Relaxed structures: Mg2Cd2ZnTe5

One point defect at a time was put into Mg2Cd2ZnTe5: Zn vacancy; Te vacancy (next to 4 Cd). The perfect cell has 50 atoms. Its lattice was held, and the atoms relaxed.

A neutral Zn vacancy in Mg2Cd2ZnTe5 (I-4m2), 50-atom cell, spin-polarized, relaxed in r2SCAN:
{"group": "I-4", "cell": {"a": 10.155, "c": 32.286}, "sites": [["Cd", "4e", 0, 0, 0.1978], ["Cd", "8g", 0.0998, 0.3007, 0.6975], ["Cd", "8g", 0.1011, 0.3012, 0.3027], ["Mg", "4e", 0, 0, 0.404], ["Mg", "8g", 0.0975, 0.2982, 0.9064], ["Mg", "8g", 0.1008, 0.2963, 0.0936], ["Te", "2c", 0, 0.5, 0.25], ["Te", "4f", 0, 0.5, 0.0449], ["Te", "4f", 0, 0.5, 0.6447], ["Te", "8g", 0.0996, 0.8014, 0.1449], ["Te", "8g", 0.1002, 0.7998, 0.7498], ["Te", "8g", 0.1009, 0.7982, 0.3545], ["Te", "8g", 0.1015, 0.7962, 0.9575], ["Te", "8g", 0.1028, 0.8032, 0.5452], ["Zn", "8g", 0.096, 0.3002, 0.5012]]}

A neutral Zn vacancy in Mg2Cd2ZnTe5 (I-4m2), 50-atom cell, spin-polarized, relaxed in PBEsol (doubtful):
{"group": "I-4", "cell": {"a": 10.079, "c": 32.048}, "sites": [["Cd", "4e", 0, 0, 0.198], ["Cd", "8g", 0.0994, 0.3009, 0.6977], ["Cd", "8g", 0.1008, 0.3013, 0.3027], ["Mg", "4e", 0, 0, 0.404], ["Mg", "8g", 0.0955, 0.297, 0.907], ["Mg", "8g", 0.1012, 0.2943, 0.0928], ["Te", "2c", 0, 0.5, 0.25], ["Te", "4f", 0, 0.5, 0.0444], ["Te", "4f", 0, 0.5, 0.645], ["Te", "8g", 0.098, 0.8033, 0.9598], ["Te", "8g", 0.0995, 0.8015, 0.1454], ["Te", "8g", 0.1005, 0.7999, 0.7497], ["Te", "8g", 0.1018, 0.7976, 0.3541], ["Te", "8g", 0.1029, 0.8028, 0.5448], ["Zn", "8g", 0.098, 0.3011, 0.502]]}

A neutral Te vacancy (next to 4 Cd) in Mg2Cd2ZnTe5 (I-4m2), 50-atom cell, relaxed in r2SCAN:
49
Lattice="-4.5414 9.0829 0 9.0829 4.5414 0 -6.8122 2.2707 -16.1428" pbc="T T T"
Zn -6.828 6.826 -16.134
Zn -6.816 11.347 -16.128
Zn -2.275 11.364 -16.096
Te -6.891 4.534 -14.674
Te -2.3 4.539 -14.676
Te -6.813 9.083 -14.646
Te -2.323 9.084 -14.644
Te -2.299 13.649 -14.646
Mg -4.611 4.561 -13.045
Mg -0.077 9.003 -12.96
Mg -9.097 9.126 -13.001
Mg -4.572 13.607 -12.985
Mg -4.579 9.132 -12.92
Te -4.555 2.332 -11.359
Te -4.53 6.796 -11.36
Te -0.084 11.351 -11.421
Te -0.246 6.72 -11.273
Te -4.773 11.416 -11.253
Cd 2.153 6.872 -9.813
Cd -6.868 6.975 -9.768
Cd -2.388 11.158 -9.758
Cd -2.5 2.982 -9.375
Cd -2.495 6.081 -9.378
Te 2.298 4.486 -8.156
Te -6.805 9.366 -8.15
Te -2.25 8.791 -8.144
Te 2.334 9.166 -8.136
Cd -4.068 4.555 -7.047
Cd -4.524 9.034 -6.48
Cd 0.028 9.106 -6.482
Cd 4.606 4.587 -6.425
Cd 0.529 4.524 -6.055
Te -4.471 6.654 -4.936
Te 4.61 6.995 -4.927
Te 0.009 11.367 -4.756
Te 0.018 2.18 -4.678
Te 0.033 6.874 -4.683
Mg 2.354 11.313 -3.209
Mg 2.316 2.254 -3.053
Mg -2.327 6.793 -3.135
Mg 6.752 6.829 -3.125
Mg 2.395 6.888 -3.148
Te -2.291 4.546 -1.454
Te 6.793 4.517 -1.521
Te 2.271 4.583 -1.491
Te -2.286 9.049 -1.452
Te 2.287 9.111 -1.455
Zn 4.526 4.534 0
Zn 9.038 4.546 -0.007

A neutral Te vacancy (next to 4 Cd) in Mg2Cd2ZnTe5 (I-4m2), 50-atom cell, relaxed in PBEsol:
49
Lattice="-4.5075 9.0151 0 9.0151 4.5075 0 -6.7613 2.2538 -16.024" pbc="T T T"
Zn -6.775 6.776 -16.016
Zn -6.764 11.261 -16.009
Zn -2.256 11.28 -15.974
Te -6.845 4.501 -14.573
Te -2.282 4.504 -14.571
Te -6.755 9.015 -14.542
Te -2.307 9.014 -14.54
Te -2.282 13.551 -14.543
Mg -4.58 4.529 -12.939
Mg -9.026 9.063 -12.896
Mg -4.536 13.503 -12.872
Mg -0.08 8.924 -12.848
Mg -4.542 9.072 -12.803
Te -0.092 11.266 -11.316
Te -4.523 2.318 -11.243
Te -4.492 6.746 -11.244
Te -0.269 6.661 -11.146
Te -4.762 11.336 -11.122
Cd 2.127 6.821 -9.727
Cd -6.824 6.924 -9.688
Cd -2.377 11.077 -9.672
Cd -2.496 2.965 -9.281
Cd -2.487 6.029 -9.285
Te 2.296 4.453 -8.101
Te -2.23 8.719 -8.092
Te 2.321 9.101 -8.078
Te -6.751 9.301 -8.096
Cd -4.017 4.519 -7.04
Cd 4.577 4.556 -6.385
Cd -4.486 8.965 -6.446
Cd 0.031 9.034 -6.447
Cd 0.538 4.485 -6.014
Te -4.434 6.583 -4.952
Te 4.581 6.967 -4.94
Te 0.02 2.152 -4.663
Te 0.036 6.826 -4.668
Te 0.013 11.283 -4.749
Mg 2.347 11.223 -3.205
Mg -2.319 6.741 -3.13
Mg 2.391 6.842 -3.142
Mg 6.693 6.781 -3.116
Mg 2.305 2.238 -3.036
Te 6.74 4.48 -1.51
Te 2.254 4.555 -1.474
Te -2.274 4.514 -1.436
Te -2.269 8.977 -1.434
Te 2.272 9.045 -1.436
Zn 4.493 4.498 -0.001
Zn 8.968 4.515 -0.012
